Relaxed structures: La2PtPdP2

One point defect at a time was put into La2PtPdP2: La vacancy; H interstitial. The perfect cell has 24 atoms. Its lattice was held, and the atoms relaxed.

La2PtPdP2 (P-6m2), relaxed in SG4 (VASP):
{"group": "P-6m2", "cell": {"a": 4.198, "c": 7.998}, "sites": [["La", "2g", 0, 0, 0.2493], ["P", "1d", "1/3", "2/3", 0.5], ["P", "1e", "2/3", "1/3", 0], ["Pd", "1c", "1/3", "2/3", 0], ["Pt", "1f", "2/3", "1/3", 0.5]]}

A neutral La vacancy in La2PtPdP2 (P-6m2), 24-atom cell, relaxed in r2SCAN (our DFT code):
{"group": "P3m1", "cell": {"a": 8.497, "c": 8.128}, "sites": [["La", "1b", "1/3", "2/3", 0.7505], ["La", "3d", 0.3327, 0.1663, 0.2507], ["La", "3d", 0.3334, 0.1667, 0.7497], ["P", "1a", 0, 0, 0.5025], ["P", "1c", "2/3", "1/3", 0.9992], ["P", "3d", 0.0027, 0.5013, 0.502], ["P", "3d", 0.1664, 0.3327, 0.9943], ["Pd", "1a", 0, 0, 0.9976], ["Pd", "3d", 0.0013, 0.5006, 0.0071], ["Pt", "1c", "2/3", "1/3", 0.5017], ["Pt", "3d", 0.1665, 0.3331, 0.496]]}

A neutral La vacancy in La2PtPdP2 (P-6m2), 24-atom cell, relaxed in PBEsol (our DFT code):
{"group": "P3m1", "cell": {"a": 8.41, "c": 8.025}, "sites": [["La", "1a", 0, 0, 0.2495], ["La", "3d", 0.0002, 0.5001, 0.25], ["La", "3d", 0.5004, 0.0008, 0.7497], ["P", "1b", "1/3", "2/3", 0.0019], ["P", "1c", "2/3", "1/3", 0.495], ["P", "3d", 0.1653, 0.3305, 0.4976], ["P", "3d", 0.333, 0.1665, 0.0056], ["Pd", "1c", "2/3", "1/3", 0.002], ["Pd", "3d", 0.166, 0.332, 0.9925], ["Pt", "1b", "1/3", "2/3", 0.4993], ["Pt", "3d", 0.3333, 0.1667, 0.5051]]}

A neutral La vacancy in La2PtPdP2 (P-6m2), 24-atom cell, relaxed in SG4 (VASP):
{"group": "P3m1", "cell": {"a": 8.397, "c": 7.998}, "sites": [["La", "1a", 0, 0, 0.2497], ["La", "3d", 0.0002, 0.5001, 0.2501], ["La", "3d", 0.5004, 0.0008, 0.7495], ["P", "1b", "1/3", "2/3", 0.0019], ["P", "1c", "2/3", "1/3", 0.4955], ["P", "3d", 0.1653, 0.3307, 0.4978], ["P", "3d", 0.3332, 0.1666, 0.0058], ["Pd", "1c", "2/3", "1/3", 0.0021], ["Pd", "3d", 0.1658, 0.3315, 0.9918], ["Pt", "1b", "1/3", "2/3", 0.4992], ["Pt", "3d", 0.333, 0.1665, 0.5053]]}

A neutral H interstitial in La2PtPdP2 (P-6m2), 24-atom cell, relaxed in r2SCAN (our DFT code):
{"group": "P3m1", "cell": {"a": 8.497, "c": 8.128}, "sites": [["H", "1a", 0, 0, 0.2765], ["La", "1c", "2/3", "1/3", 0.2502], ["La", "1c", "2/3", "1/3", 0.7534], ["La", "3d", 0.1644, 0.3287, 0.7477], ["La", "3d", 0.1665, 0.3329, 0.2465], ["P", "1a", 0, 0, 0.9848], ["P", "1b", "1/3", "2/3", 0.4987], ["P", "3d", 0.3361, 0.1681, 0.5101], ["P", "3d", 0.5001, 0.0001, 0.0002], ["Pd", "1b", "1/3", "2/3", 0.996], ["Pd", "3d", 0.3326, 0.1663, 0.0004], ["Pt", "1a", 0, 0, 0.4884], ["Pt", "3d", 0.0008, 0.5004, 0.4957]]}

A neutral H interstitial in La2PtPdP2 (P-6m2), 24-atom cell, relaxed in PBEsol (our DFT code):
{"group": "P3m1", "cell": {"a": 8.41, "c": 8.025}, "sites": [["H", "1b", "1/3", "2/3", 0.7299], ["La", "1a", 0, 0, 0.247], ["La", "1a", 0, 0, 0.7495], ["La", "3d", 0.0034, 0.5017, 0.2516], ["La", "3d", 0.5003, 0.0007, 0.7534], ["P", "1b", "1/3", "2/3", 0.0138], ["P", "1c", "2/3", "1/3", 0.4994], ["P", "3d", 0.1658, 0.3317, 0.4879], ["P", "3d", 0.333, 0.1665, 0.9989], ["Pd", "1c", "2/3", "1/3", 0.005], ["Pd", "3d", 0.167, 0.334, 0.0002], ["Pt", "1b", "1/3", "2/3", 0.5128], ["Pt", "3d", 0.3337, 0.1669, 0.5055]]}

A neutral H interstitial in La2PtPdP2 (P-6m2), 24-atom cell, relaxed in SG4 (VASP):
{"group": "P3m1", "cell": {"a": 8.397, "c": 7.998}, "sites": [["H", "1b", "1/3", "2/3", 0.7311], ["La", "1a", 0, 0, 0.2473], ["La", "1a", 0, 0, 0.7495], ["La", "3d", 0.0034, 0.5017, 0.2517], ["La", "3d", 0.5003, 0.0006, 0.7531], ["P", "1b", "1/3", "2/3", 0.0128], ["P", "1c", "2/3", "1/3", 0.4994], ["P", "3d", 0.1659, 0.3318, 0.4887], ["P", "3d", 0.333, 0.1665, 0.999], ["Pd", "1c", "2/3", "1/3", 0.0047], ["Pd", "3d", 0.167, 0.3341, 0.0001], ["Pt", "1b", "1/3", "2/3", 0.5122], ["Pt", "3d", 0.3338, 0.1669, 0.505]]}
